Relaxed structures: WMoS4

One point defect at a time was put into WMoS4: W-on-Mo antisite; W vacancy; Li interstitial. The perfect cell has 24 atoms. Its lattice was held, and the atoms relaxed.

A neutral W-on-Mo antisite in WMoS4 (P-6m2), 24-atom cell, relaxed in PBE+D3(BJ):
{"group": "P-6m2", "cell": {"a": 6.304, "c": 12.116}, "sites": [["Mo", "3j", 0.5004, 0.0009, 0], ["S", "2g", 0, 0, 0.37], ["S", "2i", "2/3", "1/3", 0.1294], ["S", "6n", 0.1666, 0.3333, 0.1293], ["S", "6n", 0.5, 0, 0.37], ["W", "1a", 0, 0, 0], ["W", "1f", "2/3", "1/3", 0.5], ["W", "3k", 0.1667, 0.3334, 0.5]]}

A neutral W vacancy in WMoS4 (P-6m2), 24-atom cell, relaxed in PBE+D3(BJ):
{"group": "P-6m2", "cell": {"a": 6.304, "c": 12.116}, "sites": [["Mo", "1c", "1/3", "2/3", 0], ["Mo", "3j", 0.3335, 0.1667, 0], ["S", "2g", 0, 0, 0.1291], ["S", "2h", "1/3", "2/3", 0.3743], ["S", "6n", 0, 0.5, 0.1293], ["S", "6n", 0.3347, 0.1673, 0.3706], ["W", "3k", 0.5072, 0.0144, 0.5]]}

A neutral Li interstitial in WMoS4 (P-6m2), 24-atom cell, relaxed in PBE+D3(BJ):
{"group": "P3m1", "cell": {"a": 6.304, "c": 12.116}, "sites": [["Li", "1a", 0, 0, 0.7526], ["Mo", "1c", "2/3", "1/3", 0.0062], ["Mo", "3d", 0.1677, 0.3353, 0.0056], ["S", "1b", "1/3", "2/3", 0.1356], ["S", "1b", "1/3", "2/3", 0.8746], ["S", "1c", "2/3", "1/3", 0.3635], ["S", "1c", "2/3", "1/3", 0.6258], ["S", "3d", 0.1666, 0.3332, 0.3638], ["S", "3d", 0.1681, 0.3361, 0.6242], ["S", "3d", 0.333, 0.1665, 0.1353], ["S", "3d", 0.3369, 0.1684, 0.8764], ["W", "1b", "1/3", "2/3", 0.4938], ["W", "3d", 0.3349, 0.1675, 0.4942]]}
